Relaxed structures: Tl2ZrBr6

In Tl2ZrBr6, one Tl atom in 8 was replaced by Zn, Cd or Pb. All runs used one cell of 36 atoms, in which the atoms and the lattice relaxed.

Tl2ZrBr6 (C2/m), relaxed in r2SCAN:
{"group": "C2/m", "cell": {"a": 12.93, "b": 7.484, "c": 7.695, "beta": 126.07}, "sites": [["Br", "4i", 0.2452, 0, 0.3176], ["Br", "8j", 0.0397, 0.2474, 0.8011], ["Tl", "4i", 0.2452, 0, 0.7556], ["Zr", "2a", 0, 0, 0]]}

Tl2ZrBr6 (C2/m), relaxed in PBEsol:
{"group": "C2/m", "cell": {"a": 12.708, "b": 7.331, "c": 7.584, "beta": 126.16}, "sites": [["Br", "4i", 0.2469, 0, 0.3252], ["Br", "8j", 0.0431, 0.2503, 0.8031], ["Tl", "4i", 0.2433, 0, 0.7567], ["Zr", "2a", 0, 0, 0]]}

Zn substituting for Tl in Tl2ZrBr6 (C2/m), 1 in 8, spin-polarized, relaxed in r2SCAN:
36
Lattice="-4.4683 -7.5585 6.2294 4.4683 -7.5585 -6.2294 8.6078 -7.5585 6.173" pbc="T T T"
Br 5.172 -7.559 -3.244
Br 4.81 -11.623 -2.152
Br 8.161 -13.118 -1.417
Zn 3.636 -7.559 -1.355
Br 1.842 -9.315 -1.169
Br 1.842 -5.802 -1.169
Br 1.408 -13.284 -0.356
Br 1.408 -1.833 -0.356
Zr 6.612 -11.286 -0.292
Zr 0.135 -7.559 0.063
Zr 12.717 -15.117 0.315
Br 5.139 -9.255 0.572
Br 5.139 -5.862 0.572
Br 5.35 -13.134 1.112
Tl 8.383 -15.117 1.218
Br 11.137 -13.24 1.184
Tl 2.601 -11.013 1.751
Br 8.19 -10.964 1.787
Tl 2.601 -4.104 1.751
Br 1.805 -7.559 2.128
Br 0.341 -11.052 4.078
Br 7.067 -15.117 4.192
Br 7.156 -7.559 4.207
Br 3.589 -17.108 4.564
Br 3.589 -13.126 4.564
Tl -0.427 -7.559 4.658
Tl 6.517 -18.739 4.764
Tl 6.517 -11.495 4.764
Br 3.693 -9.557 4.812
Zr 2.144 -11.39 5.938
Tl 4.384 -15.117 7.296
Br 0.882 -9.542 7.341
Br 7.206 -16.954 7.438
Br 7.206 -13.28 7.438
Br 6.669 -9.435 7.414
Br 3.721 -11.712 8.016

Zn substituting for Tl in Tl2ZrBr6 (C2/m), 1 in 8, spin-polarized, relaxed in PBEsol:
36
Lattice="-4.353 -7.4113 6.1248 4.353 -7.4113 -6.1248 8.4767 -7.4113 6.1347" pbc="T T T"
Br 5.088 -7.411 -3.217
Br 4.68 -11.407 -2.115
Br 8.036 -12.889 -1.404
Zn 3.681 -7.411 -1.168
Br 1.769 -9.156 -1.094
Br 1.769 -5.667 -1.094
Br 1.392 -12.987 -0.376
Br 1.392 -1.836 -0.376
Zr 6.494 -11.067 -0.292
Zr 0.109 -7.411 0.075
Zr 12.495 -14.823 0.424
Br 5.026 -9.071 0.607
Br 5.026 -5.752 0.607
Br 5.257 -12.916 1.116
Tl 8.226 -14.823 1.205
Br 10.888 -12.962 1.247
Tl 2.574 -10.853 1.752
Br 8.041 -10.726 1.792
Tl 2.574 -3.969 1.752
Br 1.723 -7.411 2.144
Br 0.327 -10.827 4.01
Br 6.975 -14.823 4.158
Br 7.071 -7.411 4.182
Br 3.583 -16.754 4.49
Br 3.583 -12.892 4.49
Tl 6.426 -18.489 4.703
Tl 6.426 -11.156 4.703
Br 3.683 -9.345 4.72
Tl -0.386 -7.411 4.761
Zr 2.141 -11.167 5.833
Tl 4.265 -14.823 7.217
Br 0.904 -9.318 7.241
Br 7.09 -16.654 7.334
Br 7.09 -12.992 7.334
Br 6.535 -9.272 7.372
Br 3.688 -11.508 7.917

Cd substituting for Tl in Tl2ZrBr6 (C2/m), 1 in 8, spin-polarized, relaxed in r2SCAN:
36
Lattice="-4.4553 -7.4942 6.2331 4.4553 -7.4942 -6.2331 8.5059 -7.4942 6.1286" pbc="T T T"
Br 4.73 -11.376 -2.048
Cd 4.035 -7.494 -1.379
Br 7.955 -13.092 -1.323
Br 1.545 -9.303 -1.226
Br 1.545 -5.685 -1.226
Br 1.42 -13.14 -1.005
Zr 6.508 -11.238 -0.132
Zr 12.848 -14.988 0.002
Zr 0.061 -7.494 0.026
Br 5.062 -9.309 0.962
Br 5.062 -5.68 0.962
Br 11.348 -13.123 1.091
Br 5.159 -13.07 1.216
Tl 8.608 -14.988 1.403
Tl 2.311 -11.194 1.583
Tl 2.311 -3.794 1.583
Br 8.215 -11.081 1.866
Br 1.783 -7.494 2.011
Br 1.349 -14.988 2.305
Br 6.852 -7.494 4.099
Br 6.812 -14.988 4.203
Br 0.274 -11.106 4.185
Tl 6.325 -18.715 4.629
Tl 6.325 -11.262 4.629
Tl -0.224 -7.494 4.709
Br 3.456 -16.926 4.793
Br 3.456 -13.051 4.793
Br 3.499 -9.391 4.91
Br -3.035 -9.342 5.229
Zr 2.052 -11.245 6.101
Br 6.893 -9.36 7.324
Br 7.161 -16.848 7.373
Br 7.161 -13.128 7.373
Br 0.704 -9.413 7.449
Tl 4.237 -14.988 7.514
Br 3.76 -11.401 8.099

Cd substituting for Tl in Tl2ZrBr6 (C2/m), 1 in 8, spin-polarized, relaxed in PBEsol:
36
Lattice="-4.3917 -7.381 6.108 4.3917 -7.381 -6.108 8.448 -7.381 6.0509" pbc="T T T"
Br 4.702 -11.266 -2.083
Br 8.006 -12.865 -1.382
Cd 3.84 -7.381 -1.296
Br 1.587 -9.171 -1.112
Br 1.587 -5.591 -1.112
Br 1.391 -12.91 -0.716
Zr 6.497 -11.066 -0.216
Zr 0.048 -7.381 0.085
Zr 12.609 -14.762 0.166
Br 5.049 -9.106 0.788
Br 5.049 -5.656 0.788
Br 5.196 -12.906 1.125
Br 11.048 -12.923 1.151
Tl 8.368 -14.762 1.268
Tl 2.485 -10.93 1.663
Tl 2.485 -3.832 1.663
Br 8.103 -10.823 1.83
Br 1.74 -7.381 2.083
Br 1.063 -14.762 2.544
Br 0.31 -10.877 4.025
Br 6.914 -7.381 4.023
Br 6.826 -14.762 4.132
Tl 6.364 -18.378 4.639
Br 3.519 -16.676 4.572
Br 3.519 -12.848 4.572
Tl 6.364 -11.146 4.639
Tl -0.383 -7.381 4.619
Br 3.614 -9.278 4.726
Br -3 -9.233 5.392
Zr 2.105 -11.077 5.892
Br 0.804 -9.237 7.233
Br 7.034 -16.581 7.327
Tl 4.209 -14.762 7.259
Br 7.034 -12.943 7.327
Br 6.656 -9.22 7.259
Br 3.712 -11.321 7.938

Pb substituting for Tl in Tl2ZrBr6 (C2/m), 1 in 8, spin-polarized, relaxed in r2SCAN:
36
Lattice="-4.4793 -7.4851 6.2627 4.4793 -7.4851 -6.2627 8.4868 -7.4851 6.1103" pbc="T T T"
Br 4.747 -11.21 -2.081
Br 7.941 -13.044 -1.37
Pb 4.042 -7.485 -1.355
Br 1.667 -9.284 -1.301
Br 1.667 -5.686 -1.301
Br 1.394 -13.126 -1.071
Zr 12.822 -14.97 -0.116
Zr 6.512 -11.231 -0.131
Zr 0.097 -7.485 0.023
Br 11.369 -13.111 1.044
Br 5.042 -9.31 1.022
Br 5.042 -5.661 1.022
Br 5.091 -13.067 1.118
Tl 8.591 -14.97 1.35
Tl 2.244 -11.196 1.542
Tl 2.244 -3.774 1.542
Br 8.177 -11.131 1.889
Br 1.874 -7.485 1.982
Br 1.4 -14.97 2.231
Br 6.767 -7.485 4.082
Br 6.83 -14.97 4.154
Br 0.267 -11.246 4.181
Tl -0.306 -7.485 4.522
Tl 6.296 -18.548 4.706
Tl 6.296 -11.393 4.706
Br 3.429 -16.847 4.894
Br 3.429 -13.093 4.894
Br 3.462 -9.412 4.893
Br -3.085 -9.33 5.191
Zr 2.033 -11.224 6.131
Br 6.89 -9.344 7.307
Br 7.144 -16.83 7.424
Br 7.144 -13.111 7.424
Br 0.612 -9.388 7.381
Tl 4.372 -14.97 7.64
Br 3.697 -11.325 8.152

Pb substituting for Tl in Tl2ZrBr6 (C2/m), 1 in 8, spin-polarized, relaxed in PBEsol:
36
Lattice="-4.3703 -7.3451 6.0908 4.3703 -7.3451 -6.0908 8.4248 -7.3451 6.046" pbc="T T T"
Br 4.638 -10.987 -2.008
Br 7.875 -12.812 -1.352
Br 1.549 -9.158 -1.212
Pb 3.93 -7.345 -1.191
Br 1.549 -5.533 -1.212
Br 1.415 -12.858 -0.987
Zr 6.447 -11.005 -0.121
Zr 12.64 -14.69 0.014
Zr 0.049 -7.345 0.076
Br 5.093 -12.87 1.149
Br 11.148 -12.854 1.123
Br 4.98 -9.119 1.061
Br 4.98 -5.571 1.061
Tl 8.429 -14.69 1.298
Tl 2.346 -11.1 1.606
Tl 2.346 -3.59 1.606
Br 8.105 -10.845 1.891
Br 1.841 -7.345 1.966
Br 1.325 -14.69 2.28
Br 6.778 -7.345 3.988
Br 6.777 -14.69 4.139
Br 0.267 -11.048 4.083
Tl 6.235 -18.284 4.608
Tl 6.235 -11.097 4.608
Tl -0.259 -7.345 4.576
Br 3.462 -16.516 4.704
Br 3.462 -12.864 4.704
Br 3.505 -9.224 4.739
Br -2.955 -9.177 5.103
Zr 2.077 -11.031 5.97
Br 0.723 -9.166 7.239
Br 6.777 -9.181 7.214
Br 7.103 -16.545 7.327
Br 7.103 -12.836 7.327
Tl 4.31 -14.69 7.379
Br 3.734 -11.19 7.981
